Monoclinic Ga3In3As2Sb4 from first principles

This crystal was built from Ga3Al3As2Sb4 (Cm; itself made from GaSb by substitution) by replacing Al by In.

Structure relaxed by PBEsol in the program VASP. Relaxed separately: the machine-learned potential PET-OMAD-S.

Computing times, on virtual CPUs of a shared server
Method | k-points | One run
PBEsol (VASP) | 6×4×3 | not given
SCAN (GPAW) | 6×4×3 | 63 min on 8 CPUs
HSEsol (VASP) | 4×2×2 | not given
PET-OMAD-S | n/a | under 1 s on 1 CPU
One run is the wall time to compute the 12-atom cell from scratch, at fixed geometry with those k-points, plus any analysis of its bands, orbitals and charges, which differs between methods.

The crystal is monoclinic (Cm). Its primitive cell in extended XYZ format, in Å:
12
Lattice="0 4.3646 0 -2.5203 0 7.1602 11.2994 -2.1823 -0.0147" pbc="T T T"
In 8.723 2.182 7.013
In 1.709 0 5.962
In 6.978 2.182 1.306
Ga 9.968 0 3.611
Ga 5.951 0 4.642
Ga 3.014 2.182 2.481
As 8.326 0 5.482
As 5.362 2.182 3.397
Sb 9.608 2.182 2.17
Sb 4.343 0 6.759
Sb 2.57 0 1.021
Sb 1.182 2.182 4.377

At 0 K, PET-OMAD-S finds no imaginary vibration in a supercell of 24 atoms.

Formation energy (eV/atom): PBEsol gives −0.107, PET-OMAD-S gives −0.114
Volume per atom (Å³): PBEsol gives 29.41, PET-OMAD-S gives 29.36
Bulk modulus (GPa): PET-OMAD-S gives 47

It has no band gap in PBEsol.